Monoclinic Mg3MnCr8O16 from first principles

The starting structure is that of Mg3FeCr8O16 (R3m), with Fe replaced by Mn.

Method
VASP relaxed the atoms and the lattice in PBE+U, with PBE PAW potentials (O, Mg, Cr_pv, Mn_pv), a 520 eV cutoff, Gaussian smearing of 0.05 eV, U = 3.7 eV on Cr d, U = 3.9 eV on Mn d and 5×5×5 k-points along the computed cell's own vectors. r2SCAN was run once at that geometry, with no U, from the same starting spins. Its potential for Cr has the 3p shell in the core. The spins are collinear and spin–orbit coupling is left out, so no moment has an orbital part. An atom's moment is the part within a sphere round it, so the atoms' moments needn't add up to the cell's. In a test, such moments on V to Ni lay typically 0.2 to 0.4 μB from measured ordered moments. In a test, a search of spin orders like the one below ended with antiparallel spins for three in four known antiferromagnets, and with parallel ones for seven in eight ferromagnets.

Computing times, on virtual CPUs of a shared Intel Xeon server
Method | k-points | Work | Runs | Total CPU time
PBE+U (VASP) | 5×5×5 | 1 cell of 28 atoms, relaxed | 6 | 5.1 h
r2SCAN (VASP) | 5×5×5 | 1 cell of 28 atoms, fixed geometry | 1 | 2.1 h
A total includes any relaxation, mostly from another method's geometry, and further runs for band edges, spin states, other properties or references, whose cells and meshes can differ.

The relaxed crystal lies within 0.1 Å of the higher symmetry R3m. In a test of crystals so near a higher symmetry, about one in twenty had stopped over 1 meV per atom short of its minimum. The PBE+U formation energy is against the pure elements, each relaxed by the same method but with no U on Cr or Mn. It includes the fitted corrections of Wang et al. (2021) that the Materials Project uses: −0.687 eV for each O, −1.999 eV for each Cr and −1.668 eV for each Mn. In a test on known compounds, such values lay typically 0.05 eV per atom from measured enthalpies, and over 0.18 in one case of ten. It doesn't show whether the crystal is stable against other compounds.

Results
Property | Method and value
Net spin moment of the 28-atom cell | PBE+U gives 5.00 μB, r2SCAN gives 5.00 μB
Formation energy | PBE+U gives −2.557 eV/atom
Volume | PBE+U gives 10.97 Å³ per atom

In PBE+U the state given has antiparallel spins that don't cancel, and a gap at the computed k-points. Its spins started with sizes of 4 μB on Cr and 5 μB on Mn. The crystal was first relaxed from a start with parallel spins, and two other patterns of signs were then tried at that geometry. The lower lay 10 meV per atom of Cr or Mn below the first state, so it was relaxed in its turn and is the one given. The first had parallel spins, with a net moment of 29.00 μB for this cell. So small a difference leaves the true order open. The relaxation kept the symmetry of the atoms and their starting spins. Any distortions of under 0.02 Å were then averaged out. The crystal started in the space group R3m and ended in Cm. That change may belong to this one state at 0 K, and need not be seen in a sample.

Structure
The crystal is monoclinic (Cm). Its 28-atom cell in extended XYZ format, in Å:
28
Lattice="-6.0234 0 0 3.0117 -5.1953 -0.0157 3.0117 1.7613 9.8244" pbc="T T T"
O 0 -3.435 6.269
O -3.012 -1.716 1.44
O 0 -1.893 8.5
O -3.012 -0.131 3.627
O -1.675 0.976 8.526
O -1.641 -2.519 3.635
O 1.675 0.976 8.526
O 1.641 -2.519 3.635
O 3.012 -1.719 8.419
O 0 0.002 3.534
O 3.012 -3.3 6.18
O 0 -1.582 1.293
O 1.642 -0.913 6.174
O 1.642 -4.392 1.267
O -1.642 -0.913 6.174
O -1.642 -4.392 1.267
Mg 0 -3.449 4.281
Mg 0 0.017 5.528
Mg 0 -3.461 0.598
Cr 0 -0.002 0.004
Cr -3.012 -1.716 4.903
Cr -3.012 0.022 7.35
Cr 3.012 -3.46 2.458
Cr -1.506 -2.577 7.337
Cr 1.502 -0.854 2.47
Cr 1.506 -2.577 7.337
Cr -1.502 -0.854 2.47
Mn 0 0.023 9.215

Spin moments in μB, in the same order of atoms:
PBE+U: −0.01 0.00 0.00 −0.01 0.02 0.01 0.02 0.01 −0.01 −0.01 −0.01 −0.01 0.01 0.01 0.01 0.01 0.00 0.00 0.00 −2.91 −2.93 −2.91 −2.92 2.95 2.94 2.95 2.94 4.56
r2SCAN: 0.00 0.02 0.02 0.00 0.03 0.00 0.03 0.00 0.00 0.00 0.00 0.00 0.00 0.00 0.00 0.00 0.00 0.00 0.00 −2.83 −2.86 −2.84 −2.85 2.89 2.88 2.89 2.88 4.44